Crystal record: YLuAlIn2N5 (Imm2)

YLuAlIn2N5 was derived from YSc2In2N5 (Immm; itself made from ScN by substitution) by replacing Sc by Lu, then replacing 50% of the Lu by Al in an ordered pattern.

r2SCAN: meta-GGA DFT (our DFT code), gave the structure
PBE: plane-wave DFT (our DFT code), relaxed for itself
SevenNet-0: machine-learned potential, relaxed for itself

Computing times, on virtual CPUs of a shared Intel Xeon (Granite Rapids) server
Method | k-points | One run
r2SCAN (our DFT code) | 8×8×8 | 2.1 min on 2 CPUs
r2SCAN (VASP) | 8×8×8 | not given
PBE (our DFT code) | 8×8×8 | 3.8 min on 1 CPU
r2SCAN+D3(BJ)-ATM (our DFT code) | 8×8×8 | 3.3 min on 1 CPU
SevenNet-0 | n/a | under 1 s on 1 CPU
One run is the wall time to compute the 10-atom cell from scratch, at fixed geometry with those k-points, plus any analysis of its bands, orbitals and charges, which differs between methods.

A machine-learned potential finds that this structure, once disturbed, distorts and gains at least 12 meV per atom.

The crystal is orthorhombic (Imm2). Its primitive cell in JSON:
{"lattice_angstrom": [[-3.2607, 0.0, 0.0], [0.0, -4.7184, 0.0], [1.6303, 2.3592, 8.0861]], "species": ["N", "N", "N", "N", "N", "Al", "Lu", "Y", "In", "In"], "fractional": [[0.3132, 0.8132, 0.6264], [0.8956, 0.3956, 0.7913], [0.4911, 0.9911, 0.9822], [0.1024, 0.6024, 0.2049], [0.7003, 0.2003, 0.4006], [0.8988, 0.8988, 0.7976], [0.1005, 0.1005, 0.2009], [0.4937, 0.4937, 0.9875], [0.3014, 0.3014, 0.6027], [0.703, 0.703, 0.406]]}

At 0 K, SevenNet-0 finds it unstable, with imaginary vibration at the zone centre (down to 236i cm⁻¹).

Property | Method and value
Band gap (eV) | r2SCAN gives 1.90, PBE gives 1.27
Formation energy (eV/atom) | r2SCAN gives −0.914, PBE gives −0.652, SevenNet-0 gives −0.764
Volume per atom (Å³) | r2SCAN gives 12.44, PBE gives 12.72, SevenNet-0 gives 12.71
Harmonic-mean electron mass (m_e) | r2SCAN gives 0.217, PBE gives 0.177

In r2SCAN the gap is indirect; the valence edge is mainly N p.